Relaxed structures: HfAgZn

The outermost plane of Ag on both faces of a (10-10) film of HfAgZn was replaced by Cu, Cd or Au. The film has 18 atoms in its cell. They relaxed, at the in-plane lattice that an earlier step gave it.

A (10-10) film of HfAgZn, about 13 Å thick (on the ordered crystal's own axes), relaxed in PBEsol:
18
Lattice="7.744 0 0 0 2.9535 0 0 0 24.6492" pbc="T T F"
Ag 7.369 1.477 6.341
Hf 2.16 0 6.695
Zn 4.694 1.477 6.827
Hf 6.941 0 8.803
Ag 4.024 0 9.02
Zn 1.724 1.477 9.055
Zn 5.197 1.477 10.932
Ag 0.136 1.477 11.158
Hf 2.602 0 11.49
Hf 6.474 0 13.159
Ag 4.008 1.477 13.491
Zn 1.325 1.477 13.717
Ag 0.152 0 15.629
Zn 5.596 1.477 15.595
Hf 3.069 0 15.846
Zn 0.822 1.477 17.822
Hf 6.032 0 17.954
Ag 3.497 1.477 18.309

A (10-10) film of HfAgZn, about 13 Å thick (on the ordered crystal's own axes), with Cu for the outermost Ag, relaxed in PBEsol:
18
Lattice="7.744 0 0 0 2.9535 0 0 0 24.9761" pbc="T T F"
Hf 2.306 0 6.808
Cu 7.74 1.477 7.002
Zn 5.001 1.477 7.097
Hf 6.789 0 9.009
Ag 3.896 0 9.178
Zn 1.592 1.477 9.171
Zn 5.054 1.477 11.119
Ag 0.007 1.477 11.333
Hf 2.463 0 11.634
Hf 6.335 0 13.342
Ag 3.879 1.477 13.643
Zn 1.182 1.477 13.857
Ag 0.024 0 15.798
Zn 5.464 1.477 15.805
Hf 2.917 0 15.967
Zn 1.129 1.477 17.879
Cu 3.868 1.477 17.974
Hf 6.179 0 18.168

A (10-10) film of HfAgZn, about 13 Å thick (on the ordered crystal's own axes), with Cu for the outermost Ag, relaxed in r2SCAN:
18
Lattice="7.744 0 0 0 2.9535 0 0 0 24.9761" pbc="T T F"
Hf 2.294 0 6.732
Cu 7.719 1.477 6.918
Zn 4.985 1.477 7.002
Hf 6.801 0 8.952
Ag 3.908 0 9.135
Zn 1.599 1.477 9.129
Zn 5.059 1.477 11.108
Ag 0.006 1.477 11.309
Hf 2.476 0 11.618
Hf 6.348 0 13.358
Ag 3.879 1.477 13.667
Zn 1.187 1.477 13.868
Ag 0.036 0 15.841
Zn 5.471 1.477 15.847
Hf 2.929 0 16.024
Zn 1.113 1.477 17.975
Cu 3.847 1.477 18.058
Hf 6.166 0 18.244

A (10-10) film of HfAgZn, about 13 Å thick (on the ordered crystal's own axes), with Cd for the outermost Ag, relaxed in PBEsol:
18
Lattice="7.744 0 0 0 2.9535 0 0 0 24.9761" pbc="T T F"
Cd 7.615 1.477 6.409
Hf 2.438 0 6.814
Zn 4.931 1.477 7.128
Hf 6.784 0 9.003
Zn 1.581 1.477 9.131
Ag 3.905 0 9.222
Zn 5.077 1.477 11.125
Ag 0.033 1.477 11.312
Hf 2.483 0 11.657
Hf 6.355 0 13.319
Ag 3.905 1.477 13.665
Zn 1.205 1.477 13.851
Ag 0.033 0 15.754
Zn 5.453 1.477 15.845
Hf 2.912 0 15.973
Zn 1.059 1.477 17.848
Hf 6.31 0 18.162
Cd 3.743 1.477 18.567

A (10-10) film of HfAgZn, about 13 Å thick (on the ordered crystal's own axes), with Cd for the outermost Ag, relaxed in r2SCAN:
18
Lattice="7.744 0 0 0 2.9535 0 0 0 24.9761" pbc="T T F"
Cd 7.585 1.477 6.273
Hf 2.418 0 6.749
Zn 4.914 1.477 7.033
Hf 6.803 0 8.934
Zn 1.591 1.477 9.097
Ag 3.92 0 9.178
Zn 5.086 1.477 11.112
Ag 0.033 1.477 11.286
Hf 2.498 0 11.639
Hf 6.37 0 13.337
Ag 3.905 1.477 13.69
Zn 1.214 1.477 13.864
Ag 0.048 0 15.798
Zn 5.463 1.477 15.879
Hf 2.931 0 16.042
Zn 1.042 1.477 17.943
Hf 6.29 0 18.227
Cd 3.713 1.477 18.703

A (10-10) film of HfAgZn, about 13 Å thick (on the ordered crystal's own axes), with Au for the outermost Ag, relaxed in PBEsol:
18
Lattice="7.744 0 0 0 2.9535 0 0 0 24.9761" pbc="T T F"
Zn 3.88 1.477 6.715
Hf 1.434 0 6.817
Au 6.583 1.477 6.966
Ag 4.418 0 8.997
Zn 2.108 1.477 9.15
Hf 7.336 0 9.233
Zn 5.551 1.477 11.056
Ag 0.556 1.477 11.453
Hf 2.982 0 11.58
Hf 6.854 0 13.396
Ag 4.428 1.477 13.523
Zn 1.679 1.477 13.92
Hf 3.464 0 15.743
Zn 5.98 1.477 15.826
Ag 0.546 0 15.979
Au 2.711 1.477 18.01
Hf 5.306 0 18.159
Zn 0.008 1.477 18.261

A (10-10) film of HfAgZn, about 13 Å thick (on the ordered crystal's own axes), with Au for the outermost Ag, relaxed in r2SCAN:
18
Lattice="7.744 0 0 0 2.9535 0 0 0 24.9761" pbc="T T F"
Zn 3.954 1.477 6.627
Hf 1.513 0 6.753
Au 6.653 1.477 6.845
Ag 4.378 0 8.959
Zn 2.073 1.477 9.126
Hf 7.299 0 9.171
Zn 5.514 1.477 11.045
Ag 0.511 1.477 11.426
Hf 2.953 0 11.572
Hf 6.825 0 13.404
Ag 4.383 1.477 13.55
Zn 1.642 1.477 13.931
Hf 3.427 0 15.805
Zn 5.945 1.477 15.85
Ag 0.506 0 16.017
Au 2.781 1.477 18.131
Hf 5.385 0 18.223
Zn 0.082 1.477 18.349
